Relaxed structures: In3GaAs4

In In3GaAs4, one Ga atom in 4 was replaced by Si, Ge or Sn. All runs used one cell of 32 atoms, in which the atoms and the lattice relaxed.

In3GaAs4 (P3m1), relaxed in SG4 (VASP):
{"group": "P3m1", "cell": {"a": 4.218, "c": 13.889}, "sites": [["As", "1b", "1/3", "2/3", 0.1773], ["As", "1b", "1/3", "2/3", 0.6899], ["As", "1c", "2/3", "1/3", 0.4336], ["As", "1c", "2/3", "1/3", 0.9477], ["Ga", "1b", "1/3", "2/3", 0], ["In", "1b", "1/3", "2/3", 0.5008], ["In", "1c", "2/3", "1/3", 0.2443], ["In", "1c", "2/3", "1/3", 0.7574]]}

In3GaAs4 (P3m1), relaxed in HSE03 (our DFT code):
{"group": "P3m1", "cell": {"a": 4.241, "c": 13.964}, "sites": [["As", "1a", 0, 0, 0.0532], ["As", "1a", 0, 0, 0.5661], ["As", "1c", "2/3", "1/3", 0.3102], ["As", "1c", "2/3", "1/3", 0.8218], ["Ga", "1c", "2/3", "1/3", 0.9989], ["In", "1a", 0, 0, 0.2437], ["In", "1a", 0, 0, 0.7554], ["In", "1c", "2/3", "1/3", 0.4997]]}

In3GaAs4 (P3m1), relaxed in HSE06 (our DFT code):
{"group": "P3m1", "cell": {"a": 4.235, "c": 13.949}, "sites": [["As", "1a", 0, 0, 0.4339], ["As", "1a", 0, 0, 0.9468], ["As", "1c", "2/3", "1/3", 0.1782], ["As", "1c", "2/3", "1/3", 0.6898], ["Ga", "1c", "2/3", "1/3", 0.001], ["In", "1a", 0, 0, 0.2446], ["In", "1a", 0, 0, 0.7563], ["In", "1c", "2/3", "1/3", 0.5004]]}

Si substituting for Ga in In3GaAs4 (P3m1), 1 in 4, relaxed in r2SCAN (our DFT code):
{"group": "P3m1", "cell": {"a": 8.496, "c": 13.881}, "sites": [["As", "1a", 0, 0, 0.1712], ["As", "1a", 0, 0, 0.6894], ["As", "1c", "2/3", "1/3", 0.4367], ["As", "1c", "2/3", "1/3", 0.9471], ["As", "3d", 0.0017, 0.5008, 0.6913], ["As", "3d", 0.1634, 0.3268, 0.9502], ["As", "3d", 0.1663, 0.3326, 0.4322], ["As", "3d", 0.5013, 0.0025, 0.1781], ["Ga", "3d", 0.5016, 0.0032, 0.0011], ["In", "1a", 0, 0, 0.4995], ["In", "1c", "2/3", "1/3", 0.2474], ["In", "1c", "2/3", "1/3", 0.7558], ["In", "3d", 0.0018, 0.5009, 0.5005], ["In", "3d", 0.1656, 0.3312, 0.7579], ["In", "3d", 0.1672, 0.3344, 0.2416], ["Si", "1a", 0, 0, 0.9983]]}

Si substituting for Ga in In3GaAs4 (P3m1), 1 in 4, relaxed in PBEsol (our DFT code):
{"group": "P3m1", "cell": {"a": 8.467, "c": 13.824}, "sites": [["As", "1a", 0, 0, 0.1715], ["As", "1a", 0, 0, 0.6893], ["As", "1c", "2/3", "1/3", 0.4373], ["As", "1c", "2/3", "1/3", 0.9468], ["As", "3d", 0.0019, 0.501, 0.6915], ["As", "3d", 0.1633, 0.3266, 0.9504], ["As", "3d", 0.1663, 0.3326, 0.4321], ["As", "3d", 0.5014, 0.0028, 0.1781], ["Ga", "3d", 0.5018, 0.0036, 0.0006], ["In", "1a", 0, 0, 0.4994], ["In", "1c", "2/3", "1/3", 0.2479], ["In", "1c", "2/3", "1/3", 0.7554], ["In", "3d", 0.0021, 0.501, 0.5006], ["In", "3d", 0.1655, 0.331, 0.7581], ["In", "3d", 0.1673, 0.3345, 0.2415], ["Si", "1a", 0, 0, 0.9982]]}

Si substituting for Ga in In3GaAs4 (P3m1), 1 in 4, relaxed in SG4 (VASP):
{"group": "P3m1", "cell": {"a": 8.46, "c": 13.8}, "sites": [["As", "1a", 0, 0, 0.171], ["As", "1a", 0, 0, 0.6896], ["As", "1c", "2/3", "1/3", 0.4376], ["As", "1c", "2/3", "1/3", 0.9468], ["As", "3d", 0.0021, 0.5011, 0.6916], ["As", "3d", 0.1632, 0.3265, 0.9508], ["As", "3d", 0.1662, 0.3324, 0.4319], ["As", "3d", 0.5015, 0.0031, 0.178], ["Ga", "3d", 0.5018, 0.0036, 0.0004], ["In", "1a", 0, 0, 0.4996], ["In", "1c", "2/3", "1/3", 0.2482], ["In", "1c", "2/3", "1/3", 0.7553], ["In", "3d", 0.0024, 0.5012, 0.5006], ["In", "3d", 0.1655, 0.331, 0.7584], ["In", "3d", 0.1672, 0.3344, 0.2411], ["Si", "1a", 0, 0, 0.9977]]}

Si substituting for Ga in In3GaAs4 (P3m1), 1 in 4, relaxed in HSE06 (our DFT code):
{"group": "P3m1", "cell": {"a": 8.513, "c": 13.853}, "sites": [["As", "1a", 0, 0, 0.171], ["As", "1a", 0, 0, 0.6905], ["As", "1c", "2/3", "1/3", 0.4372], ["As", "1c", "2/3", "1/3", 0.9466], ["As", "3d", 0.0018, 0.5009, 0.6914], ["As", "3d", 0.1641, 0.3281, 0.9507], ["As", "3d", 0.1661, 0.3322, 0.4325], ["As", "3d", 0.5013, 0.0026, 0.1787], ["Ga", "3d", 0.5015, 0.0031, 0.0006], ["In", "1a", 0, 0, 0.5], ["In", "1c", "2/3", "1/3", 0.2473], ["In", "1c", "2/3", "1/3", 0.7552], ["In", "3d", 0.0019, 0.501, 0.5002], ["In", "3d", 0.1658, 0.3317, 0.7581], ["In", "3d", 0.167, 0.3339, 0.2412], ["Si", "1a", 0, 0, 0.9963]]}

Ge substituting for Ga in In3GaAs4 (P3m1), 1 in 4, spin-polarized, relaxed in r2SCAN (our DFT code):
{"group": "P3m1", "cell": {"a": 8.513, "c": 13.91}, "sites": [["As", "1a", 0, 0, 0.1757], ["As", "1a", 0, 0, 0.6918], ["As", "1c", "2/3", "1/3", 0.4353], ["As", "1c", "2/3", "1/3", 0.9472], ["As", "3d", 0.0002, 0.5001, 0.69], ["As", "3d", 0.1661, 0.3322, 0.4334], ["As", "3d", 0.1703, 0.3407, 0.9482], ["As", "3d", 0.5007, 0.0014, 0.1785], ["Ga", "3d", 0.5006, 0.0012, 0.0017], ["Ge", "1a", 0, 0, 0.9958], ["In", "1a", 0, 0, 0.5015], ["In", "1c", "2/3", "1/3", 0.246], ["In", "1c", "2/3", "1/3", 0.7561], ["In", "3d", 0.0009, 0.5005, 0.4999], ["In", "3d", 0.167, 0.334, 0.2431], ["In", "3d", 0.1672, 0.3344, 0.7567]]}

Ge substituting for Ga in In3GaAs4 (P3m1), 1 in 4, spin-polarized, relaxed in PBEsol (our DFT code):
{"group": "P3m1", "cell": {"a": 8.484, "c": 13.847}, "sites": [["As", "1a", 0, 0, 0.1758], ["As", "1a", 0, 0, 0.6917], ["As", "1c", "2/3", "1/3", 0.4358], ["As", "1c", "2/3", "1/3", 0.9471], ["As", "3d", 0.0004, 0.5002, 0.6902], ["As", "3d", 0.1661, 0.3322, 0.4334], ["As", "3d", 0.1698, 0.3395, 0.9485], ["As", "3d", 0.5009, 0.0017, 0.1786], ["Ga", "3d", 0.501, 0.0019, 0.0013], ["Ge", "1a", 0, 0, 0.9955], ["In", "1a", 0, 0, 0.5013], ["In", "1c", "2/3", "1/3", 0.2465], ["In", "1c", "2/3", "1/3", 0.7558], ["In", "3d", 0.0012, 0.5006, 0.4999], ["In", "3d", 0.167, 0.3341, 0.243], ["In", "3d", 0.167, 0.3341, 0.7568]]}

Sn substituting for Ga in In3GaAs4 (P3m1), 1 in 4, spin-polarized, relaxed in r2SCAN (our DFT code):
{"group": "P3m1", "cell": {"a": 8.551, "c": 13.948}, "sites": [["As", "1a", 0, 0, 0.1849], ["As", "1a", 0, 0, 0.6931], ["As", "1c", "2/3", "1/3", 0.4332], ["As", "1c", "2/3", "1/3", 0.9495], ["As", "3d", 0.0001, 0.5, 0.1787], ["As", "3d", 0.1665, 0.3329, 0.4353], ["As", "3d", 0.1778, 0.3556, 0.9445], ["As", "3d", 0.5014, 0.0028, 0.6891], ["Ga", "3d", 0.5003, 0.0006, 0.0018], ["In", "1a", 0, 0, 0.5022], ["In", "1c", "2/3", "1/3", 0.2437], ["In", "1c", "2/3", "1/3", 0.7585], ["In", "3d", 0.1683, 0.3365, 0.2457], ["In", "3d", 0.1687, 0.3374, 0.7536], ["In", "3d", 0.5005, 0.001, 0.4995], ["Sn", "1a", 0, 0, 0.9943]]}

Sn substituting for Ga in In3GaAs4 (P3m1), 1 in 4, spin-polarized, relaxed in PBEsol (our DFT code):
{"group": "P3m1", "cell": {"a": 8.518, "c": 13.897}, "sites": [["As", "1a", 0, 0, 0.185], ["As", "1a", 0, 0, 0.693], ["As", "1c", "2/3", "1/3", 0.4333], ["As", "1c", "2/3", "1/3", 0.9496], ["As", "3d", 0, 0.5, 0.1789], ["As", "3d", 0.1664, 0.3328, 0.4354], ["As", "3d", 0.178, 0.3559, 0.9443], ["As", "3d", 0.5015, 0.0031, 0.6891], ["Ga", "3d", 0.5008, 0.0016, 0.0017], ["In", "1a", 0, 0, 0.5023], ["In", "1c", "2/3", "1/3", 0.2439], ["In", "1c", "2/3", "1/3", 0.7586], ["In", "3d", 0.1683, 0.3365, 0.2457], ["In", "3d", 0.1687, 0.3374, 0.7535], ["In", "3d", 0.5005, 0.001, 0.4995], ["Sn", "1a", 0, 0, 0.9942]]}
